Relaxed structures: Sr2In2O5

A uniaxial stress strained Sr2In2O5 along [001]. Positive strain is tensile. The atoms and the rest of the lattice relaxed, so that the only stress is the imposed one.

Sr2In2O5 (Ima2), -1% uniaxial strain along [001], relaxed in r2SCAN:
{"group": "Ima2", "cell": {"a": 15.916, "b": 6.08, "c": 5.778}, "sites": [["In", "4a", 0, 0, 0.5091], ["In", "4b", 0.25, 0.0633, 0.4682], ["O", "4b", 0.25, 0.117, 0.1067], ["O", "8c", 0.0161, 0.2443, 0.255], ["O", "8c", 0.1384, 0.5776, 0.0495], ["Sr", "8c", 0.107, 0.5255, 0.497]]}

Sr2In2O5 (Ima2), -1% uniaxial strain along [001], relaxed in PBEsol:
{"group": "Ima2", "cell": {"a": 15.766, "b": 6.077, "c": 5.771}, "sites": [["In", "4a", 0, 0, 0.5076], ["In", "4b", 0.25, 0.0635, 0.4687], ["O", "4b", 0.25, 0.1158, 0.1064], ["O", "8c", 0.0176, 0.243, 0.2524], ["O", "8c", 0.1387, 0.582, 0.0555], ["Sr", "8c", 0.1072, 0.526, 0.4942]]}

Sr2In2O5 (Ima2), +1% uniaxial strain along [001], relaxed in r2SCAN:
{"group": "Ima2", "cell": {"a": 15.805, "b": 6.054, "c": 5.895}, "sites": [["In", "4a", 0, 0, 0.5081], ["In", "4b", 0.25, 0.0635, 0.4659], ["O", "4b", 0.25, 0.1185, 0.1117], ["O", "8c", 0.0162, 0.244, 0.2545], ["O", "8c", 0.1386, 0.5786, 0.053], ["Sr", "8c", 0.107, 0.5247, 0.4932]]}

Sr2In2O5 (Ima2), +1% uniaxial strain along [001], relaxed in PBEsol:
{"group": "Ima2", "cell": {"a": 15.656, "b": 6.049, "c": 5.887}, "sites": [["In", "4a", 0, 0, 0.4933], ["In", "4b", 0.25, 0.5636, 0.0336], ["O", "4b", 0.25, 0.6172, 0.3888], ["O", "8c", 0.0177, 0.7427, 0.248], ["O", "8c", 0.1388, 0.083, 0.4412], ["Sr", "8c", 0.1072, 0.0251, 0.0094]]}

Sr2In2O5 (Ima2), +2% uniaxial strain along [001], relaxed in r2SCAN:
{"group": "Ima2", "cell": {"a": 15.752, "b": 6.042, "c": 5.954}, "sites": [["In", "4a", 0, 0, 0.4923], ["In", "4b", 0.25, 0.5637, 0.0352], ["O", "4b", 0.25, 0.6193, 0.3861], ["O", "8c", 0.0163, 0.7439, 0.2456], ["O", "8c", 0.1386, 0.0791, 0.4457], ["Sr", "8c", 0.107, 0.0243, 0.0084]]}

Sr2In2O5 (Ima2), +2% uniaxial strain along [001], relaxed in PBEsol:
{"group": "Ima2", "cell": {"a": 15.605, "b": 6.036, "c": 5.946}, "sites": [["In", "4a", 0, 0, 0.5064], ["In", "4b", 0.25, 0.0637, 0.4652], ["O", "4b", 0.25, 0.1179, 0.1134], ["O", "8c", 0.0178, 0.2426, 0.2521], ["O", "8c", 0.1389, 0.5835, 0.06], ["Sr", "8c", 0.1072, 0.5246, 0.489]]}

Sr2In2O5 (Ima2), +2% uniaxial strain along [001], other dimensions held, relaxed in r2SCAN:
{"group": "Ima2", "cell": {"a": 15.859, "b": 6.067, "c": 5.954}, "sites": [["In", "4a", 0, 0, 0.492], ["In", "4b", 0.25, 0.5642, 0.0345], ["O", "4b", 0.25, 0.6193, 0.3863], ["O", "8c", 0.0156, 0.7444, 0.245], ["O", "8c", 0.1386, 0.0777, 0.4474], ["Sr", "8c", 0.1069, 0.025, 0.0076]]}

Sr2In2O5 (Ima2), +2% uniaxial strain along [001], other dimensions held, relaxed in PBEsol:
{"group": "Ima2", "cell": {"a": 15.709, "b": 6.063, "c": 5.946}, "sites": [["In", "4a", 0, 0, 0.5066], ["In", "4b", 0.25, 0.0643, 0.4659], ["O", "4b", 0.25, 0.1179, 0.1132], ["O", "8c", 0.0171, 0.243, 0.2526], ["O", "8c", 0.1389, 0.5821, 0.0584], ["Sr", "8c", 0.1071, 0.5255, 0.4897]]}
